Monoclinic Ta4CuAgGa2 from first principles

This crystal was modelled from V2CuGa (P21/m) by replacing 50% of the Cu by Ag in an ordered pattern, then replacing V by Ta.

How was it computed?
We optimised the atoms and lattice with plane-wave r2SCAN in our DFT code, keeping the symmetry. For comparison we relaxed it with the hybrid HSE06 (our DFT code), PBEsol (our DFT code) and the machine-learned potential PET-OMat-S.

Computing times, on virtual CPUs of a shared Intel Xeon server
Method | k-points | One run
r2SCAN (our DFT code) | 8×11×4 | 6.2 min on 1 CPU
r2SCAN (VASP) | 8×11×4 | not given
PBEsol (our DFT code) | 8×11×4 | 4.2 min on 1 CPU
r2SCAN (our DFT code, second run) | 8×11×4 | 3.5 min on 1 CPU
HSE06 (our DFT code) | 7×9×3 | 3.3 min on 4 CPUs
PET-OMat-S | n/a | under 1 s on 1 CPU
One run is the wall time to compute the 8-atom cell from scratch, at fixed geometry with those k-points, plus any analysis of its bands, orbitals and charges, which differs between methods.

HSE06 tends to make a metal's bands too wide and its moments too large, so a GGA is often nearer to measurement. The density of states is a broadened average over interpolated bands, and can be 20% or more from the value at the Fermi level itself.

Where are the atoms?
The crystal is monoclinic (Pm). Its primitive cell in POSCAR format:
Ta4CuAgGa2
1.0
4.3686 0 0.0108
0 3.4903 0
-0.4548 0 8.6914
Ta Ag Cu Ga
4 1 1 2
Direct
0.0128 0.75 0.1277
0.9852 0.25 0.8667
0.4867 0.75 0.8623
0.5119 0.25 0.126
0.5518 0.75 0.3903
0.432 0.25 0.6251
0.9655 0.75 0.6216
0.0541 0.25 0.3804

What does the calculation predict?
Method | Formation energy (eV/atom) | Volume per atom (Å³) | Bulk modulus (GPa) | Density of states at E_F (states/eV per atom)
r2SCAN | −0.014 | 16.57 | n/a | 0.42
HSE06 | −0.051 | 16.67 | n/a | 0.32
PBEsol | −0.031 | 16.28 | n/a | 0.49
PET-OMat-S | −0.002 | 16.95 | 130 | n/a

It has no band gap in r2SCAN, and the states at the Fermi level are mainly Ta d. It has none in HSE06 either.

What is known of its stability?
At 0 K, PET-OMat-S finds no imaginary vibration in a supercell of 64 atoms.